Co2ZrPt2 (I4/mmm)

Co2ZrPt2 was built from Co2ZrSi2 (I4/mmm) by replacing Si by Pt.

Method
PBEsol: plane-wave DFT, gave the structure
MACE-MPA-0: machine-learned potential, relaxed for itself
r2SCAN: meta-GGA DFT, at the PBEsol geometry

Computing times, on virtual CPUs of a shared Intel Xeon (Granite Rapids) server
Method | k-points | One run
PBEsol | 13×13×13 | 3.3 min on 2 CPUs
r2SCAN | 13×13×13 | 2.6 min on 6 CPUs
MACE-MPA-0 | n/a | under 1 s on 1 CPU
One run is the wall time to compute the 5-atom cell from scratch, at fixed geometry with those k-points, plus any analysis of its bands, orbitals and charges, which differs between methods.

The cell's proportions changed by 43% as it relaxed. A machine-learned potential finds that this structure, once disturbed, distorts and gains at least 87 meV per atom. The density of states is a broadened average over interpolated bands, and can be 20% or more from the value at the Fermi level itself. The spins were started parallel, and another order may lie lower.

Structure
data_Co2ZrPt2
_symmetry_space_group_name_H-M 'I4/mmm'
_symmetry_Int_Tables_number 139
_cell_length_a 3.463
_cell_length_b 3.463
_cell_length_c 12.794
_cell_angle_alpha 90
_cell_angle_beta 90
_cell_angle_gamma 90
loop_
_atom_site_label
_atom_site_fract_x
_atom_site_fract_y
_atom_site_fract_z
Pt1 0 0 0.396
Co1 0 0.5 0.25
Zr1 0 0 0

Properties
Property | PBEsol | MACE-MPA-0 | r2SCAN
Formation energy (eV/atom) | −0.315 | −0.344 | n/a
Spin moment per atom (μB) | 0.63 | n/a | 0.71
Volume per atom (Å³) | 15.34 | 16.06 | n/a
Bulk modulus (GPa) | n/a | 164 | n/a
Density of states at E_F (states/eV per atom) | 0.82 | n/a | 0.58

It has no band gap in PBEsol, and the states at the Fermi level are mainly Co d.

Stability
At 0 K, MACE-MPA-0 finds it unstable, with imaginary vibration in a supercell of 40 atoms (down to 70i cm⁻¹).